Relaxed structures: SiGe

Films of SiGe with (010) faces were cut to different thicknesses. Hydrogen caps every broken bond. Indices refer to the conventional cell of the ordered crystal (Imm2). On the hexagonal axes of the simpler crystal in which Si and Ge aren't told apart, (010) is of the type {0001}. The in-plane lattice was held at the bulk's, and all atoms relaxed.

SiGe (Imm2), relaxed in PBEsol (GPAW):
{"group": "Imm2", "cell": {"a": 3.919, "b": 12.922, "c": 6.765}, "sites": [["Ge", "4d", 0, 0.0948, 0.6715], ["Ge", "4d", 0, 0.1562, 0.329], ["Si", "4d", 0, 0.3433, 0.3373], ["Si", "4d", 0, 0.4078, 0.6622]]}

The (010) surface of SiGe (Imm2), 6.5 Å film, hydrogen-capped, relaxed in PBEsol (GPAW):
12
Lattice="3.9189 0 0 0 6.765 0 0 0 20.1574" pbc="T T F"
H 0 4.573 6.539
H 1.959 1.065 6.579
Si 1.959 1.092 8.087
Ge 0 4.547 8.102
Ge 0 2.226 8.851
Si 1.959 5.665 8.897
Ge 0 2.226 11.307
Si 1.959 5.665 11.26
Si 1.959 1.092 12.07
Ge 0 4.547 12.055
H 1.959 1.065 13.579
H 0 4.573 13.618

The (010) surface of SiGe (Imm2), 12.9 Å film, hydrogen-capped, relaxed in PBEsol (GPAW):
20
Lattice="3.9189 0 0 0 6.765 0 0 0 26.6194" pbc="T T F"
H 0 4.623 6.55
H 1.959 1.015 6.573
Si 1.959 1.08 8.081
Ge 0 4.56 8.113
Ge 0 2.227 8.82
Si 1.959 5.664 8.929
Ge 0 2.224 11.279
Si 1.959 5.665 11.297
Si 1.959 1.106 12.094
Ge 0 4.534 12.111
Ge 1.959 1.151 14.508
Si 0 4.489 14.525
Si 0 2.283 15.323
Ge 1.959 5.607 15.341
Si 0 2.282 17.691
Ge 1.959 5.61 17.8
Ge 1.959 1.177 18.507
Si 0 4.462 18.538
H 0 4.397 20.047
H 1.959 1.241 20.07

The (010) surface of SiGe (Imm2), 19.4 Å film, hydrogen-capped, relaxed in PBEsol (GPAW):
28
Lattice="3.9189 0 0 0 6.765 0 0 0 33.0814" pbc="T T F"
H 1.959 1.006 6.571
H 0 4.63 6.553
Si 1.959 1.077 8.079
Ge 0 4.561 8.116
Ge 0 2.226 8.815
Si 1.959 5.665 8.934
Ge 0 2.221 11.274
Si 1.959 5.667 11.303
Si 1.959 1.11 12.098
Ge 0 4.528 12.109
Ge 1.959 1.162 14.515
Si 0 4.481 14.523
Ge 1.959 5.61 15.314
Si 0 2.283 15.351
Si 0 2.283 17.731
Ge 1.959 5.61 17.767
Ge 1.959 1.162 18.566
Si 0 4.481 18.559
Si 1.959 1.11 20.984
Ge 0 4.528 20.972
Ge 0 2.221 21.808
Si 1.959 5.667 21.778
Si 1.959 5.665 24.147
Ge 0 2.226 24.267
Si 1.959 1.077 25.003
Ge 0 4.561 24.965
H 1.959 1.006 26.511
H 0 4.63 26.528
